Relaxed structures: Tl2PbZrS4

One point defect at a time was put into Tl2PbZrS4: Tl-on-Zr antisite; Li interstitial. The perfect cell has 32 atoms. Its lattice was held, and the atoms relaxed.

Tl2PbZrS4 (C2/c), relaxed in r2SCAN:
{"group": "C2/c", "cell": {"a": 15.553, "b": 8.274, "c": 6.828, "beta": 108.93}, "sites": [["Pb", "4e", 0, 0.1244, 0.75], ["S", "8f", 0.096, 0.3963, 0.0016], ["S", "8f", 0.1059, 0.1611, 0.4634], ["Tl", "8f", 0.2496, 0.3732, 0.7639], ["Zr", "4e", 0, 0.3773, 0.25]]}

Tl2PbZrS4 (C2/c), relaxed in PBEsol:
{"group": "C2/c", "cell": {"a": 15.26, "b": 8.154, "c": 6.736, "beta": 109.01}, "sites": [["Pb", "4e", 0, 0.1233, 0.75], ["S", "8f", 0.0982, 0.396, 0.0029], ["S", "8f", 0.1073, 0.1598, 0.4646], ["Tl", "8f", 0.2493, 0.1268, 0.2343], ["Zr", "4e", 0, 0.3789, 0.25]]}

A neutral Tl-on-Zr antisite in Tl2PbZrS4 (C2/c), 32-atom cell, relaxed in r2SCAN:
32
Lattice="0 -8.2741 0 -7.7767 4.137 -0.0041 4.4375 0 -12.9153" pbc="T T T"
S 2.619 -7.114 -12.796
Tl 0.054 -3.109 -11.358
Tl 3.883 -5.223 -11.301
Pb 3.883 -1.094 -11.301
Tl -0.065 1.028 -11.248
S -2.63 -2.977 -9.81
S 1.744 -4.967 -9.586
S -2.954 0.892 -9.569
S 1.597 -1.295 -9.423
Tl -1.112 -5.193 -8.174
Pb -4.987 -3.087 -8.089
Zr 2.74 -3.09 -8.023
Tl -1.186 -1.055 -7.995
S -3.836 2.832 -6.664
S 0.705 -3.269 -6.439
S -4.066 -0.829 -6.425
S 0.492 -6.929 -6.214
Tl -2.211 -3.069 -4.922
Zr 1.664 -5.143 -4.843
Pb 1.664 -0.99 -4.843
Tl -2.238 1.068 -4.769
S -4.941 -2.792 -3.476
S -0.382 -4.966 -3.265
S -5.154 0.868 -3.251
S -0.613 -1.305 -3.027
Tl -3.263 -5.192 -1.696
Zr -7.188 1.047 -1.668
Pb 0.538 -7.224 -1.602
Tl -3.337 -1.056 -1.516
S -6.046 2.842 -0.268
S -1.495 -3.245 -0.122
S -6.193 -0.83 -0.105

A neutral Tl-on-Zr antisite in Tl2PbZrS4 (C2/c), 32-atom cell, relaxed in PBEsol:
32
Lattice="0 -8.1543 0 -7.6299 4.0771 0.0084 4.3743 0 -12.7415" pbc="T T T"
S 2.555 -7.042 -12.634
Tl 0.067 -3.061 -11.216
Tl 3.827 -5.157 -11.149
Pb 3.827 -1.086 -11.149
Tl -0.042 1.017 -11.073
S -2.53 -2.965 -9.656
S 1.692 -4.891 -9.452
S -2.863 0.878 -9.409
S 1.561 -1.259 -9.295
Tl -1.085 -5.122 -8.069
Pb -4.875 -3.045 -7.963
Zr 2.691 -3.05 -7.899
Tl -1.134 -1.036 -7.867
S -3.728 2.806 -6.556
S 0.658 -3.218 -6.352
S -3.947 -0.817 -6.316
S 0.477 -6.835 -6.144
Tl -2.181 -3.025 -4.856
Zr 1.64 -5.053 -4.778
Pb 1.64 -0.967 -4.778
Tl -2.168 1.052 -4.691
S -4.827 -2.758 -3.403
S -0.402 -4.894 -3.232
S -5.008 0.859 -3.196
S -0.622 -1.271 -2.992
Tl -3.215 -5.113 -1.681
Pb 0.526 -7.123 -1.585
Zr -7.04 1.027 -1.649
Tl -3.264 -1.045 -1.479
S -5.91 2.818 -0.253
S -1.487 -3.2 -0.138
S -6.041 -0.813 -0.096

A neutral Li interstitial in Tl2PbZrS4 (C2/c), 32-atom cell, relaxed in r2SCAN:
33
Lattice="0 -8.2741 0 -7.7767 4.137 -0.0041 4.4375 0 -12.9153" pbc="T T T"
S 2.658 -6.961 -12.697
Tl -0.036 -3.142 -11.35
Zr 3.824 -5.166 -11.313
Pb 3.834 -1.05 -11.285
Tl -0.106 1.032 -11.201
S -2.782 -2.819 -9.922
S 1.798 -5.028 -9.683
S -3.009 0.834 -9.687
S 1.561 -1.36 -9.461
Tl -1.115 -5.201 -8.268
Pb 2.751 -7.278 -8.084
Zr 2.734 -3.158 -8.08
Tl -1.213 -1.059 -7.992
S -3.902 2.793 -6.713
S 0.667 -3.279 -6.487
S -4.111 -0.859 -6.397
S 0.435 -6.97 -6.282
Tl -2.107 -3.319 -5.096
Zr 1.523 -5.149 -4.884
Tl -2.106 1.302 -4.893
Pb 1.628 -1.051 -4.85
Li -3.446 -0.938 -3.946
S -4.975 -2.767 -3.485
S -0.457 -5.036 -3.237
S -5.21 0.797 -3.231
S -0.791 -1.397 -3.035
Tl -3.389 -5.2 -1.734
Pb 0.486 -7.303 -1.628
Zr 0.485 -3.148 -1.638
Tl -3.42 -1.078 -1.078
S -6.125 2.774 -0.279
S -1.538 -3.307 -0.012
S -6.384 -0.894 -0.025

A neutral Li interstitial in Tl2PbZrS4 (C2/c), 32-atom cell, relaxed in PBEsol:
33
Lattice="0 -8.1543 0 -7.6299 4.0771 0.0084 4.3743 0 -12.7415" pbc="T T T"
S 2.607 -6.866 -12.531
Zr 3.767 -5.07 -11.158
Tl -0.033 -3.091 -11.206
Pb 3.779 -1.02 -11.137
Tl -0.079 1.008 -11.038
S -2.693 -2.784 -9.771
S 1.737 -4.959 -9.564
S -2.907 0.827 -9.54
S 1.523 -1.332 -9.34
Tl -1.094 -5.123 -8.151
Pb 2.707 -7.175 -7.979
Zr 2.691 -3.134 -7.976
Tl -1.162 -1.042 -7.871
S -3.804 2.765 -6.611
S 0.636 -3.226 -6.406
S -3.989 -0.85 -6.3
S 0.429 -6.875 -6.202
Tl -2.088 -3.282 -5.035
Zr 1.51 -5.054 -4.81
Pb 1.595 -1.021 -4.779
Tl -2.074 1.286 -4.826
Li -3.308 -0.944 -3.869
S -4.864 -2.745 -3.413
S -0.468 -4.969 -3.19
S -5.064 0.787 -3.162
S -0.789 -1.367 -3
Tl -3.329 -5.116 -1.706
Pb 0.472 -7.215 -1.609
Zr 0.487 -3.12 -1.617
Tl -3.362 -1.058 -1.062
S -5.986 2.742 -0.25
S -1.536 -3.252 -0.019
S -6.235 -0.888 -0.006
